Trigonal InGa3Al2N6 from first principles

The starting structure is that of AlN (P6_3mc), with 1/2 of the Al replaced by Ga and 1/6 of the Al replaced by In in one ordered arrangement.

How was it computed?
The geometry is from PBEsol (VASP, 520 eV cutoff) under symmetry constraints. Single-point runs followed with the hybrid HSE06@PBE (GPAW). Values from the machine-learned potential PET-OMAD-S follow a separate relaxation.

Computing times, on virtual CPUs of a shared server
Method | k-points | One run
PBEsol (VASP) | 6×6×6 | not given
LAK (VASP) | 6×6×6 | not given
HSE06@PBE (GPAW) | 3×3×3 | 2.2 min on 2 CPUs
PET-OMAD-S | n/a | under 1 s on 1 CPU
One run is the wall time to compute the 12-atom cell from scratch, at fixed geometry with those k-points, plus any analysis of its bands, orbitals and charges, which differs between methods.

What does the calculation predict?
Property | Method and value
Band gap (eV) | PBEsol gives 1.98, HSE06@PBE gives 3.23
Formation energy (eV/atom) | PBEsol gives −0.802, PET-OMAD-S gives −0.786
Volume per atom (Å³) | PBEsol gives 11.65, PET-OMAD-S gives 11.67
Bulk modulus (GPa) | PET-OMAD-S gives 175
Harmonic-mean electron mass (m_e) | PBEsol gives 0.196
Harmonic-mean hole mass (m_e) | PBEsol gives 0.51

In PBEsol the gap is direct; the valence edge is mainly N p; the conduction edge is mainly N s and Ga s.

What is known of its stability?
At 0 K, PET-OMAD-S finds no imaginary vibration at the zone centre.

Where are the atoms?
The crystal is trigonal (R3). Its primitive cell in extended XYZ format, in Å:
12
Lattice="-2.7861 -1.6086 -5.2005 0 3.2171 -5.2005 2.7861 -1.6086 -5.2005" pbc="T T T"
N 0 0 -5.814
N -0.745 -1.59 -8.436
N 0 0 -0.513
N -1.004 1.44 -8.436
N 0 0 -11.121
N 1.749 0.15 -8.436
Al 0 0 -7.762
Al 0 0 -13.04
Ga -0.919 1.569 -10.388
Ga 1.819 0.012 -10.388
Ga -0.899 -1.581 -10.388
In 0 0 -2.631